Relaxed structures: Zr4WC5

In Zr4WC5, every Zr atom was replaced by Al, Ti, Hf or Ta. Each began in the structure of Zr4WC5, and the atoms and the lattice relaxed within its symmetry.

Al4WC5 (R-3m), held on the lattice of Zr4WC5, relaxed in PBEsol (VASP):
{"group": "R-3m", "cell": {"a": 3.249, "c": 39.85}, "sites": [["Al", "6c", 0, 0, 0.0891], ["Al", "6c", 0, 0, 0.3027], ["C", "3a", 0, 0, 0], ["C", "6c", 0, 0, 0.1949], ["C", "6c", 0, 0, 0.3997], ["W", "3b", 0, 0, 0.5]]}
